Computed properties of Ba2ZnAl (R3m)

This crystal was derived from Ba2GaAl (R3m) by replacing Ga by Zn.

Structure relaxed by PBEsol in our DFT code. Relaxed separately: the hybrid HSE06 (our DFT code).

Computing times, on virtual CPUs of a shared AMD EPYC server
Method | k-points | One run
PBEsol (our DFT code) | 10×10×10 | 54 s on 1 CPU
r2SCAN (our DFT code) | 10×10×10 | 85 s on 1 CPU
HSE06 (our DFT code) | 8×8×8 | 41 s on 8 CPUs
HISS (our DFT code) | 8×8×8 | 41 s on 8 CPUs
One run is the wall time to compute the 4-atom cell from scratch, at fixed geometry with those k-points, plus any analysis of its bands, orbitals and charges, which differs between methods.

The plasma energy is the unscreened one, from the bands' slopes on the Fermi surface, which was sampled on a fine grid of its own, and not on the k-mesh. It is not the plasmon's energy, which is shifted by transitions between bands. Among metals that have been measured, Drude fits to optical data mostly come within 10% of such values for simple and noble metals. They are up to about 40% lower for transition metals and their compounds, and lower still for strongly correlated ones. The mean over directions is a root mean square. The resistivity is only the part that phonons cause in a perfect, ordered crystal, by the Boltzmann equation with harmonic phonons and no thermal expansion. In tests, half of 74 compounds measured 1.1 to 2 times r2SCAN's value, or 1.2 to 2.1 times PBEsol's, in part from their defects. A quarter measured more, carbides often several times as much, and a few about a third less than was computed. With a mean free path under about 3 nm a real metal's resistivity begins to saturate. That is left out, and may be why PBEsol puts titanium's and vanadium's about 25% high. Vanadium's is 60% high in r2SCAN, which makes its coupling too strong. The mean over directions is the inverse of the mean conductivity, and is near a polycrystal's value. HSE06 tends to make a metal's bands too wide and its moments too large, so a GGA is often nearer to measurement.

Method | Formation energy (eV/atom) | Volume per atom (Å³) | Resistivity from phonons at 300 K (mean over directions), in μΩ cm | Drude plasma energy (mean over directions), in eV
PBEsol | −0.144 | 38.30 | 133.9 | 2.50
HSE06 | −0.180 | 42.57 | n/a | n/a

It has no band gap in PBEsol. It has none in HSE06 or HISS either. Local-orbital PBEsol in the program CP2K has no result, as it failed a test of convergence.

At 0 K, PBEsol finds no imaginary vibration in a supercell of 256 atoms, though the machine-learned potential PET-OMAD-S finds almost no stiffness against one strain.

The crystal is trigonal (R3m). Its primitive cell in extended XYZ format, in Å:
4
Lattice="4.4614 0 0 -2.2307 -3.8637 0 0 2.5758 -8.8868" pbc="T T T"
Al 2.231 -1.288 -2.358
Zn 0 -2.576 -2.351
Ba 0 0 -0.004
Ba 0 0 -4.699